Relaxed structures: Zr2TaNbGe2

In Zr2TaNbGe2, a fraction x of the Zr atoms was replaced by Hf. Every composition used one cell of 12 atoms with 4 of these sites, and the atoms and the lattice relaxed.

Zr2TaNbGe2 (started in Immm), relaxed in mBEEF (VASP):
{"group": "C2/m", "cell": {"a": 5.423, "b": 14.84, "c": 3.811, "beta": 134.55}, "sites": [["Ge", "4g", 0, 0.1342, 0], ["Nb", "2d", 0, 0.5, 0.5], ["Ta", "2c", 0, 0, 0.5], ["Zr", "4g", 0, 0.323, 0]]}

Zr2TaNbGe2 (Immm), relaxed in HSE06 (our DFT code):
{"group": "Immm", "cell": {"a": 3.827, "b": 3.891, "c": 14.914}, "sites": [["Ge", "4i", 0, 0, 0.134], ["Nb", "2d", 0, 0.5, 0], ["Ta", "2b", 0, 0.5, 0.5], ["Zr", "4i", 0, 0, 0.3227]]}

HfZr3Ta2Nb2Ge4 (C2), relaxed in PBEsol (our DFT code):
{"group": "C2", "cell": {"a": 5.42, "b": 14.785, "c": 5.419, "beta": 90.47}, "sites": [["Ge", "2a", 0, 0.1345, 0], ["Ge", "2a", 0, 0.8651, 0], ["Ge", "2b", 0, 0.3651, 0.5], ["Ge", "2b", 0, 0.6353, 0.5], ["Hf", "2b", 0, 0.8235, 0.5], ["Nb", "4c", 0.2499, 0.9999, 0.7497], ["Ta", "4c", 0.2499, 0.9998, 0.2502], ["Zr", "2a", 0, 0.3226, 0], ["Zr", "2a", 0, 0.6772, 0], ["Zr", "2b", 0, 0.1773, 0.5]]}

HfZr3Ta2Nb2Ge4 (C2), relaxed in HSE06 (our DFT code):
{"group": "C2", "cell": {"a": 5.455, "b": 14.878, "c": 5.454, "beta": 90.97}, "sites": [["Ge", "2a", 0, 0.134, 0], ["Ge", "2a", 0, 0.8658, 0], ["Ge", "2b", 0, 0.3657, 0.5], ["Ge", "2b", 0, 0.6346, 0.5], ["Hf", "2b", 0, 0.8233, 0.5], ["Nb", "4c", 0.2499, 0.9999, 0.7497], ["Ta", "4c", 0.25, 0.9999, 0.2501], ["Zr", "2a", 0, 0.3224, 0], ["Zr", "2a", 0, 0.6773, 0], ["Zr", "2b", 0, 0.1774, 0.5]]}

HfZrTaNbGe2 (C2/c), relaxed in PBEsol (our DFT code):
{"group": "C2/c", "cell": {"a": 5.414, "b": 14.747, "c": 5.414, "beta": 90.47}, "sites": [["Ge", "4e", 0, 0.1144, 0.75], ["Ge", "4e", 0, 0.3848, 0.75], ["Hf", "4e", 0, 0.0734, 0.25], ["Nb", "4d", 0.25, 0.25, 0.5], ["Ta", "4c", 0.25, 0.25, 0], ["Zr", "4e", 0, 0.4276, 0.25]]}

HfZrTaNbGe2 (C2/c), relaxed in r2SCAN+SOC (our DFT code):
{"group": "C2/c", "cell": {"a": 5.457, "b": 14.846, "c": 5.457, "beta": 90.98}, "sites": [["Ge", "4e", 0, 0.1144, 0.75], ["Ge", "4e", 0, 0.3846, 0.75], ["Hf", "4e", 0, 0.0738, 0.25], ["Nb", "4d", 0.25, 0.25, 0.5], ["Ta", "4c", 0.25, 0.25, 0], ["Zr", "4e", 0, 0.4275, 0.25]]}

HfZrTaNbGe2 (C2/c), relaxed in mBEEF (VASP):
{"group": "C2/c", "cell": {"a": 5.413, "b": 14.743, "c": 5.401, "beta": 90.86}, "sites": [["Ge", "4e", 0, 0.1144, 0.75], ["Ge", "4e", 0, 0.3844, 0.75], ["Hf", "4e", 0, 0.0736, 0.25], ["Nb", "4d", 0.25, 0.25, 0.5], ["Ta", "4c", 0.25, 0.25, 0], ["Zr", "4e", 0, 0.4277, 0.25]]}

HfZrTaNbGe2 (C2/c), relaxed in HSE06 (our DFT code):
{"group": "C2/c", "cell": {"a": 5.452, "b": 14.843, "c": 5.452, "beta": 91.02}, "sites": [["Ge", "4e", 0, 0.1152, 0.75], ["Ge", "4e", 0, 0.3842, 0.75], ["Hf", "4e", 0, 0.0733, 0.25], ["Nb", "4d", 0.25, 0.25, 0.5], ["Ta", "4c", 0.25, 0.25, 0], ["Zr", "4e", 0, 0.4277, 0.25]]}

Hf3ZrTa2Nb2Ge4 (C2), relaxed in PBEsol (our DFT code):
{"group": "C2", "cell": {"a": 5.409, "b": 14.707, "c": 5.409, "beta": 90.48}, "sites": [["Ge", "2a", 0, 0.1356, 0], ["Ge", "2a", 0, 0.8649, 0], ["Ge", "2b", 0, 0.3641, 0.5], ["Ge", "2b", 0, 0.6356, 0.5], ["Hf", "2a", 0, 0.3231, 0], ["Hf", "2b", 0, 0.1767, 0.5], ["Hf", "2b", 0, 0.823, 0.5], ["Nb", "4c", 0.2499, 0.9999, 0.7498], ["Ta", "4c", 0.2499, 0.9998, 0.2502], ["Zr", "2a", 0, 0.6776, 0]]}

Hf3ZrTa2Nb2Ge4 (C2), relaxed in HSE06 (our DFT code):
{"group": "C2", "cell": {"a": 5.448, "b": 14.806, "c": 5.448, "beta": 91.05}, "sites": [["Ge", "2a", 0, 0.1348, 0], ["Ge", "2a", 0, 0.8656, 0], ["Ge", "2b", 0, 0.3649, 0.5], ["Ge", "2b", 0, 0.6348, 0.5], ["Hf", "2a", 0, 0.323, 0], ["Hf", "2b", 0, 0.1768, 0.5], ["Hf", "2b", 0, 0.8229, 0.5], ["Nb", "4c", 0.2498, 0.9999, 0.7496], ["Ta", "4c", 0.25, 0.4999, 0.7499], ["Zr", "2a", 0, 0.6777, 0]]}

Hf2TaNbGe2 (started in Immm), relaxed in mBEEF (VASP):
{"group": "C2/m", "cell": {"a": 5.381, "b": 14.642, "c": 3.778, "beta": 134.48}, "sites": [["Ge", "4g", 0, 0.136, 0], ["Hf", "4g", 0, 0.323, 0], ["Nb", "2d", 0, 0.5, 0.5], ["Ta", "2c", 0, 0, 0.5]]}

Hf2TaNbGe2 (Immm), relaxed in HSE06 (our DFT code):
{"group": "Immm", "cell": {"a": 3.815, "b": 3.885, "c": 14.769}, "sites": [["Ge", "4i", 0, 0, 0.135], ["Hf", "4i", 0, 0, 0.3229], ["Nb", "2d", 0, 0.5, 0], ["Ta", "2b", 0, 0.5, 0.5]]}
